Computed properties of Ti2SnO6 (C222)

This crystal was derived from SiO2 (P6422) by replacing 33.3% of the Si by Sn in an ordered pattern, then replacing Si by Ti.

Method
PBEsol: plane-wave DFT (VASP), gave the structure
MACE-MPA-0+D3(BJ): machine-learned potential, relaxed for itself

Computing times, on virtual CPUs of a shared server
Method | k-points | One run
PBEsol (VASP) | 5×5×4 | 3.2 min on 1 CPU
MACE-MPA-0+D3(BJ) | n/a | under 1 s on 1 CPU
One run is the wall time to compute the 9-atom cell from scratch, at fixed geometry with those k-points, plus any analysis of its bands, orbitals and charges, which differs between methods.

Structure
The crystal is orthorhombic (C222). Its primitive cell in extended XYZ format, in Å:
9
Lattice="5.8713 0.0745 0 -2.8711 4.9729 0 0 0 6.3962" pbc="T T T"
O 1.059 3.927 5.33
O 2.908 2.974 3.249
O 4.03 1.031 1.015
O 1.941 1.12 5.33
O 0.092 2.073 3.249
O -1.03 4.016 1.015
Sn -1.436 2.486 2.132
Ti 1.5 2.524 4.278
Ti 2.936 0.037 6.382

Ti has 4 O at 1.80 to 1.81 Å; Sn has 4 O at 1.94 Å.

Properties
Method | Band gap (eV) | Formation energy (eV/atom) | Volume per atom (Å³)
PBEsol | 3.53 | −2.470 | 20.90
MACE-MPA-0+D3(BJ) | n/a | −2.542 | 21.09

In PBEsol the gap is nearly direct; the valence edge is mainly O p; the conduction edge is mainly Ti d and Sn s.

Stability
At 0 K, MACE-MPA-0+D3(BJ) finds it unstable, with imaginary vibration at the zone centre (down to 75i cm⁻¹).